Relaxed structures: MgV2O4

In MgV2O4, one V atom in 8 was replaced by Pt or Bi. All runs used one cell of 28 atoms, in which the atoms and the lattice relaxed.

Pt substituting for V in MgV2O4 (I41/amd), 1 in 8, spin-polarized, relaxed in r2SCAN (second run):
{"group": "P2/m", "cell": {"a": 5.99, "b": 5.874, "c": 8.538, "beta": 90.76}, "sites": [["Mg", "2m", 0.2515, 0, 0.8715], ["Mg", "2n", 0.2408, 0.5, 0.6289], ["O", "2m", 0.0273, 0, 0.261], ["O", "2m", 0.484, 0, 0.2645], ["O", "2n", 0.0183, 0.5, 0.2352], ["O", "2n", 0.4925, 0.5, 0.2414], ["O", "4o", 0.2509, 0.2341, 0.4892], ["O", "4o", 0.2533, 0.2693, 0.0071], ["Pt", "1c", 0, 0, 0.5], ["V", "1b", 0, 0.5, 0], ["V", "1e", 0.5, 0.5, 0], ["V", "1g", 0.5, 0, 0.5], ["V", "4o", 0.2588, 0.2609, 0.2464]]}

Pt substituting for V in MgV2O4 (I41/amd), 1 in 8, spin-polarized, relaxed in HSE06:
{"group": "P2/m", "cell": {"a": 5.984, "b": 5.895, "c": 8.541, "beta": 90.51}, "sites": [["Mg", "2m", 0.2528, 0, 0.8726], ["Mg", "2n", 0.2429, 0.5, 0.6312], ["O", "2m", 0.0215, 0, 0.2643], ["O", "2m", 0.4854, 0, 0.2668], ["O", "2n", 0.0215, 0.5, 0.2341], ["O", "2n", 0.4844, 0.5, 0.2416], ["O", "4o", 0.2479, 0.2303, 0.492], ["O", "4o", 0.2533, 0.2698, 0.0065], ["Pt", "1c", 0, 0, 0.5], ["V", "1b", 0, 0.5, 0], ["V", "1e", 0.5, 0.5, 0], ["V", "1g", 0.5, 0, 0.5], ["V", "4o", 0.2559, 0.2528, 0.2468]]}

Bi substituting for V in MgV2O4 (I41/amd), 1 in 8, spin-polarized, relaxed in r2SCAN:
{"group": "P2/m", "cell": {"a": 6.063, "b": 6.012, "c": 8.579, "beta": 92.08}, "sites": [["Bi", "1c", 0, 0, 0.5], ["Mg", "2m", 0.2456, 0, 0.8811], ["Mg", "2n", 0.2501, 0.5, 0.627], ["O", "2m", 0.049, 0, 0.2322], ["O", "2m", 0.4972, 0, 0.7356], ["O", "2n", 0.0208, 0.5, 0.2357], ["O", "2n", 0.485, 0.5, 0.2361], ["O", "4o", 0.2571, 0.2747, 0.0072], ["O", "4o", 0.2761, 0.2531, 0.4771], ["V", "1b", 0, 0.5, 0], ["V", "1e", 0.5, 0.5, 0], ["V", "1g", 0.5, 0, 0.5], ["V", "4o", 0.2662, 0.2562, 0.243]]}

Bi substituting for V in MgV2O4 (I41/amd), 1 in 8, spin-polarized, relaxed in PBEsol (doubtful):
{"group": "P2/m", "cell": {"a": 6.015, "b": 5.899, "c": 8.565, "beta": 92.34}, "sites": [["Bi", "1c", 0, 0, 0.5], ["Mg", "2m", 0.2483, 0, 0.8764], ["Mg", "2n", 0.2487, 0.5, 0.6223], ["O", "2m", 0.0499, 0, 0.2327], ["O", "2m", 0.4882, 0, 0.2582], ["O", "2n", 0.0186, 0.5, 0.2403], ["O", "2n", 0.4954, 0.5, 0.2334], ["O", "4o", 0.2528, 0.2734, 0.0036], ["O", "4o", 0.2784, 0.2547, 0.4717], ["V", "1b", 0, 0.5, 0], ["V", "1e", 0.5, 0.5, 0], ["V", "1g", 0.5, 0, 0.5], ["V", "4o", 0.2624, 0.2668, 0.2369]]}

Bi substituting for V in MgV2O4 (I41/amd), 1 in 8, spin-polarized, relaxed in HSE06:
{"group": "P2/m", "cell": {"a": 6.083, "b": 6.039, "c": 8.539, "beta": 91.9}, "sites": [["Bi", "1c", 0, 0, 0.5], ["Mg", "2m", 0.2463, 0, 0.8823], ["Mg", "2n", 0.2529, 0.5, 0.6271], ["O", "2m", 0.0491, 0, 0.2312], ["O", "2m", 0.4998, 0, 0.7362], ["O", "2n", 0.0216, 0.5, 0.2358], ["O", "2n", 0.4815, 0.5, 0.2358], ["O", "4o", 0.2561, 0.2761, 0.0077], ["O", "4o", 0.2761, 0.2506, 0.4777], ["V", "1b", 0, 0.5, 0], ["V", "1e", 0.5, 0.5, 0], ["V", "1g", 0.5, 0, 0.5], ["V", "4o", 0.2646, 0.2542, 0.2431]]}
